Crystal record: Na2Li4MnO5 (I4mm)

The starting structure is that of Na6PbO5 (I4mm), with Pb replaced by Mn, and the Na on one of its sites replaced by Li.

Method
VASP relaxed the atoms and the lattice in PBE+U, with PBE PAW potentials (Li_sv, O, Na_pv, Mn_pv), a 520 eV cutoff, Gaussian smearing of 0.05 eV, U = 3.9 eV on Mn d and 6×6×6 k-points along the computed cell's own vectors. r2SCAN was run once at that geometry, with no U, from the same starting spins. The spins are collinear and spin–orbit coupling is left out, so no moment has an orbital part. An atom's moment is the part within a sphere round it, so the atoms' moments needn't add up to the cell's. In a test, such moments on V to Ni lay typically 0.2 to 0.4 μB from measured ordered moments. In a test, a search of spin orders like the one below ended with antiparallel spins for three in four known antiferromagnets, and with parallel ones for seven in eight ferromagnets.

Computing times, on virtual CPUs of a shared server
Method | k-points | Work | Runs | Total CPU time
PBE+U (VASP) | 6×6×6 | 1 cell of 12 atoms, relaxed | 6 | 76 min
r2SCAN (VASP) | 6×6×6 | 1 cell of 12 atoms, fixed geometry | 1 | 11 min
A total includes any relaxation, mostly from another method's geometry, and further runs for band edges, spin states, other properties or references, whose cells and meshes can differ.

A machine-learned potential finds that the relaxed structure, once disturbed, distorts and gains about 41 meV per atom or more. The PBE+U formation energy is against the pure elements, each relaxed by the same method but with no U on Mn. It includes the fitted corrections of Wang et al. (2021) that the Materials Project uses: −0.687 eV for each O and −1.668 eV for each Mn. In a test on known compounds, such values lay typically 0.05 eV per atom from measured enthalpies, and over 0.18 in one case of ten. It doesn't show whether the crystal is stable against other compounds.

Results
Net spin moment of the 12-atom cell: PBE+U gives 3.00 μB, r2SCAN gives 3.00 μB
Formation energy: PBE+U gives −1.797 eV/atom
Volume: PBE+U gives 10.95 Å³ per atom

In PBE+U the state given has parallel spins, and a gap at the computed k-points. Its spins started with sizes of 5 μB on Mn. The crystal was first relaxed from a start with parallel spins, and two other patterns of signs were then tried at that geometry. The first state is the one given. The nearest other had antiparallel spins that cancel, and lay 2 meV per atom of Mn above it. So small a difference leaves the true order open. The relaxation kept the symmetry of the atoms and their starting spins. Any distortions of under 0.02 Å were then averaged out.

Structure
The crystal is tetragonal (I4mm). Its 12-atom cell in extended XYZ format, in Å:
12
Lattice="-3.6685 3.6685 2.4414 3.6685 -3.6685 2.4414 3.6685 3.6685 -2.4414" pbc="T T T"
Li 1.315 -1.315 1.807
Li 1.315 1.315 1.807
Li 2.354 2.354 -0.634
Li -1.315 1.315 1.807
O 0 5.486 0.404
O 0 0 2.899
O 5.486 0 0.404
O 0 1.851 0.404
O 1.851 0 0.404
Na 0 3.669 1.584
Na 3.669 0 1.584
Mn 0 0 4.764

Spin moments in μB, in the same order of atoms:
PBE+U: 0.00 0.00 0.00 0.00 −0.03 −0.07 −0.03 −0.03 −0.03 0.00 0.00 3.11
r2SCAN: 0.00 0.00 0.00 0.00 0.01 0.00 0.01 0.01 0.01 0.00 0.00 2.84